Relaxed structures: ScZr9In2

One point defect at a time was put into ScZr9In2: Zr vacancy (site 3 of 4); Sc-on-In antisite; Zr-on-In antisite. The perfect cell has 24 atoms. Its lattice was held, and the atoms relaxed.

A neutral Zr vacancy (site 3 of 4) in ScZr9In2 (P4/mmm), 24-atom cell, relaxed in r2SCAN:
{"group": "I4mm", "cell": {"a": 6.349, "c": 27.058}, "sites": [["In", "4b", 0, 0.5, 0.1673], ["In", "4b", 0, 0.5, 0.3307], ["Sc", "4b", 0, 0.5, 0.0017], ["Zr", "2a", 0, 0, 0.0037], ["Zr", "2a", 0, 0, 0.3308], ["Zr", "2a", 0, 0, 0.501], ["Zr", "2a", 0, 0, 0.6716], ["Zr", "2a", 0, 0, 0.8278], ["Zr", "8c", 0.2454, 0.2454, 0.5865], ["Zr", "8c", 0.2468, 0.2468, 0.2477], ["Zr", "8c", 0.249, 0.249, 0.9151]]}

A neutral Zr vacancy (site 3 of 4) in ScZr9In2 (P4/mmm), 24-atom cell, relaxed in PBEsol:
{"group": "I4mm", "cell": {"a": 6.262, "c": 26.694}, "sites": [["In", "4b", 0, 0.5, 0.1671], ["In", "4b", 0, 0.5, 0.3309], ["Sc", "4b", 0, 0.5, 0.0016], ["Zr", "2a", 0, 0, 0.0032], ["Zr", "2a", 0, 0, 0.3313], ["Zr", "2a", 0, 0, 0.5006], ["Zr", "2a", 0, 0, 0.6708], ["Zr", "2a", 0, 0, 0.8285], ["Zr", "8c", 0.2465, 0.2465, 0.5861], ["Zr", "8c", 0.2466, 0.2466, 0.2477], ["Zr", "8c", 0.249, 0.249, 0.9156]]}

A neutral Sc-on-In antisite in ScZr9In2 (P4/mmm), 24-atom cell, relaxed in r2SCAN:
{"group": "I4mm", "cell": {"a": 6.349, "c": 27.058}, "sites": [["In", "2a", 0, 0, 0.3327], ["In", "2a", 0, 0, 0.6678], ["In", "2a", 0, 0, 0.8328], ["Sc", "2a", 0, 0, 0.0016], ["Sc", "2a", 0, 0, 0.1662], ["Sc", "2a", 0, 0, 0.4984], ["Zr", "4b", 0, 0.5, 0.1688], ["Zr", "4b", 0, 0.5, 0.3321], ["Zr", "4b", 0, 0.5, 0.4991], ["Zr", "8c", 0.2485, 0.2485, 0.9155], ["Zr", "8c", 0.2487, 0.2487, 0.5842], ["Zr", "8c", 0.2497, 0.2497, 0.2504]]}

A neutral Sc-on-In antisite in ScZr9In2 (P4/mmm), 24-atom cell, relaxed in PBEsol:
{"group": "I4mm", "cell": {"a": 6.262, "c": 26.694}, "sites": [["In", "2a", 0, 0, 0.3329], ["In", "2a", 0, 0, 0.6678], ["In", "2a", 0, 0, 0.8328], ["Sc", "2a", 0, 0, 0.0018], ["Sc", "2a", 0, 0, 0.1657], ["Sc", "2a", 0, 0, 0.4987], ["Zr", "4b", 0, 0.5, 0.1682], ["Zr", "4b", 0, 0.5, 0.3326], ["Zr", "4b", 0, 0.5, 0.4994], ["Zr", "8c", 0.2472, 0.2472, 0.5838], ["Zr", "8c", 0.2485, 0.2485, 0.916], ["Zr", "8c", 0.2497, 0.2497, 0.2502]]}

A neutral Zr-on-In antisite in ScZr9In2 (P4/mmm), 24-atom cell, relaxed in r2SCAN:
{"group": "I4mm", "cell": {"a": 6.349, "c": 27.058}, "sites": [["In", "2a", 0, 0, 0.3329], ["In", "2a", 0, 0, 0.6678], ["In", "2a", 0, 0, 0.8323], ["Sc", "2a", 0, 0, 0.0022], ["Sc", "2a", 0, 0, 0.4979], ["Zr", "2a", 0, 0, 0.166], ["Zr", "4b", 0, 0.5, 0.1686], ["Zr", "4b", 0, 0.5, 0.3322], ["Zr", "4b", 0, 0.5, 0.499], ["Zr", "8c", 0.248, 0.248, 0.9155], ["Zr", "8c", 0.2484, 0.2484, 0.2499], ["Zr", "8c", 0.249, 0.249, 0.5849]]}

A neutral Zr-on-In antisite in ScZr9In2 (P4/mmm), 24-atom cell, relaxed in PBEsol:
{"group": "I4mm", "cell": {"a": 6.262, "c": 26.694}, "sites": [["In", "2a", 0, 0, 0.3331], ["In", "2a", 0, 0, 0.6679], ["In", "2a", 0, 0, 0.8324], ["Sc", "2a", 0, 0, 0.0026], ["Sc", "2a", 0, 0, 0.4986], ["Zr", "2a", 0, 0, 0.1649], ["Zr", "4b", 0, 0.5, 0.168], ["Zr", "4b", 0, 0.5, 0.3325], ["Zr", "4b", 0, 0.5, 0.4996], ["Zr", "8c", 0.2468, 0.2468, 0.5843], ["Zr", "8c", 0.2481, 0.2481, 0.9161], ["Zr", "8c", 0.2488, 0.2488, 0.2497]]}
